Crystal record: LiCu6Ge (P-6m2)

This crystal was modelled from PdCu6Ge (P-6m2) by replacing Pd by Li.

Method
Structure relaxed by r2SCAN in our DFT code. Relaxed separately: PBEsol (our DFT code) and the machine-learned potential MACE-MPA-0.

Computing times, on virtual CPUs of a shared AMD EPYC server
Method | k-points | One run
r2SCAN (our DFT code) | 8×8×9 | 72 s on 1 CPU
PBEsol (our DFT code) | 8×8×9 | 49 s on 1 CPU
r2SCAN+rVV10 (VASP) | 8×8×9 | not given
r2SCAN-L (VASP) | 8×8×9 | not given
HSE06 (our DFT code) | 7×7×7 | 72 s on 6 CPUs
HISS (our DFT code) | 7×7×7 | 75 s on 6 CPUs
MACE-MPA-0 | n/a | under 1 s on 1 CPU
One run is the wall time to compute the 8-atom cell from scratch, at fixed geometry with those k-points, plus any analysis of its bands, orbitals and charges, which differs between methods.

The resistivity is only the part that phonons cause in a perfect, ordered crystal, by the Boltzmann equation with harmonic phonons and no thermal expansion. In tests, half of 74 compounds measured 1.1 to 2 times r2SCAN's value, or 1.2 to 2.1 times PBEsol's, in part from their defects. A quarter measured more, carbides often several times as much, and a few about a third less than was computed. The mean over directions is the inverse of the mean conductivity, and is near a polycrystal's value. The density of states is a broadened average over interpolated bands, and can be 20% or more from the value at the Fermi level itself.

Structure
The crystal is hexagonal (P-6m2). Its primitive cell in extended XYZ format, in Å:
8
Lattice="5.1127 0 0 -2.5563 4.4277 0 0 0 4.2088" pbc="T T T"
Cu 1.294 2.205 0
Cu 3.819 2.205 0
Cu 2.556 0.018 0
Cu 3.826 0.743 2.104
Cu 1.286 0.743 2.104
Cu 2.556 2.942 2.104
Ge 0 2.952 2.104
Li 0 0 0

Properties
Property | r2SCAN | PBEsol | MACE-MPA-0
Formation energy (eV/atom) | −0.014 | −0.042 | −0.034
Volume per atom (Å³) | 11.91 | 11.76 | 12.40
Resistivity from phonons at 300 K (mean over directions), in μΩ cm | 9.18 | 8.47 | n/a
Bulk modulus (GPa) | n/a | 132 | 106
Density of states at E_F (states/eV per atom) | 0.26 | 0.28 | n/a
Highest phonon at Γ (cm⁻¹) | n/a | 423 | 388

It has no band gap in r2SCAN. It has none in HSE06 or HISS either.

Stability
At 0 K, r2SCAN finds no imaginary vibration in a supercell of 96 atoms.